SrThCl6 (R-3)

The starting structure is a calculated one from the Alexandria database (agm005786483).

Method
Structure relaxed by PBEsol in the program VASP. Also run on that structure: the hybrid HSE06 (VASP) and r2SCAN (VASP). Relaxed separately: the machine-learned potential PET-OMat-S+D3(BJ).

Computing times, on virtual CPUs of a shared AMD EPYC server
Method | k-points | One run
PBEsol (VASP) | 5×5×5 | 3.7 min on 1 CPU
r2SCAN (VASP) | 5×5×5 | 6.1 min on 2 CPUs
TASK (VASP) | 5×5×5 | 3.6 min on 2 CPUs
HSE06 (VASP) | 3×3×3 | 3.1 min on 12 CPUs
PET-OMat-S+D3(BJ) | n/a | under 1 s on 1 CPU
One run is the wall time to compute the 8-atom cell from scratch, at fixed geometry with those k-points, plus any analysis of its bands, orbitals and charges, which differs between methods.

Spin-orbit coupling is left out of the properties listed below, though the crystal holds Th.

Structure
The crystal is trigonal, R-3 (No. 148, hexagonal axes), with a = 6.770 Å, c = 19.294 Å. Its sites are Cl 18f (0.0169, 0.3396, 0.2469); Sr 3a (0, 0, 0); Th 3b (0, 0, 1/2). Sr has 6 Cl at 2.88 Å; Th has 6 Cl at 2.67 Å.

Stability
At 0 K, PBEsol finds no imaginary vibration at the zone centre.

Properties
Property | Method and value
Band gap (eV) | PBEsol gives 4.91, HSE06 gives 6.63, r2SCAN gives 5.36
Formation energy (eV/atom) | PBEsol gives −2.295, PET-OMat-S+D3(BJ) gives −2.575
Volume per atom (Å³) | PBEsol gives 31.91, PET-OMat-S+D3(BJ) gives 31.25
Mean static permittivity | PBEsol gives 7.6
Bulk modulus (GPa) | PBEsol gives 9, PET-OMat-S+D3(BJ) gives 17
Long-wavelength refractive index | PBEsol gives 1.72
Shear modulus (GPa) | PBEsol gives 6, PET-OMat-S+D3(BJ) gives 7
Debye temperature from elasticity (K) | PBEsol gives 134, PET-OMat-S+D3(BJ) gives 150
Highest TO phonon at Γ (cm⁻¹) | PBEsol gives 303, PET-OMat-S+D3(BJ) gives 301

In PBEsol the gap is nearly direct; the valence edge is mainly Cl p; the conduction edge is mainly Th f.